Relaxed structures: CsAuI3

The amount of Te in CsAuI3 was varied, by putting it in place of one I atom (site 2 of 2) in cells of 20 and 10 atoms. In each cell the atoms and the lattice relaxed.

CsAuI3 (I4/mmm), relaxed in PBE (VASP):
{"group": "I4/mmm", "cell": {"a": 8.465, "c": 12.513}, "sites": [["Au", "2a", 0, 0, 0], ["Au", "2b", 0, 0, 0.5], ["Cs", "4d", 0, 0.5, 0.25], ["I", "4e", 0, 0, 0.2908], ["I", "8h", 0.2255, 0.2255, 0]]}

CsAuI3 (I4/mmm), relaxed in LDA (SIESTA):
{"group": "I4/mmm", "cell": {"a": 8.077, "c": 11.65}, "sites": [["Au", "2a", 0, 0, 0], ["Au", "2b", 0, 0, 0.5], ["Cs", "4d", 0, 0.5, 0.25], ["I", "4e", 0, 0, 0.2713], ["I", "8h", 0.2379, 0.2379, 0]]}

CsAuI3 (I4/mmm), relaxed in PBE+D4 (CP2K):
{"group": "I4/mmm", "cell": {"a": 8.277, "c": 12.074}, "sites": [["Au", "2a", 0, 0, 0], ["Au", "2b", 0, 0, 0.5], ["Cs", "4d", 0, 0.5, 0.25], ["I", "4e", 0, 0, 0.2795], ["I", "8h", 0.2328, 0.2328, 0]]}

Te substituting for I (site 2 of 2) in CsAuI3 (I4/mmm), 8.33% Te, relaxed in PBE (VASP) (doubtful):
20
Lattice="0.0167 8.3091 0 8.6582 0.0169 0 0 0 -13.0537" pbc="T T T"
Au 0.006 0.194 -13.05
I 1.927 2.131 -13.05
I 6.736 2.141 -13.05
Au 4.352 4.352 -13.05
I 1.941 6.563 -13.05
I 6.752 6.594 -13.05
Cs 4.286 0.208 -10.372
I 4.355 4.359 -10.419
Cs 8.663 4.343 -10.155
I 0.352 0.267 -9.114
Au 0.484 0.521 -6.524
I 4.818 0.771 -6.524
Te 1.461 3.221 -6.524
Au 4.208 3.351 -6.524
I 6.906 4.217 -6.524
I 3.092 5.771 -6.524
I 0.352 0.267 -3.934
Cs 8.663 4.343 -2.892
Cs 4.286 0.208 -2.676
I 4.355 4.359 -2.628
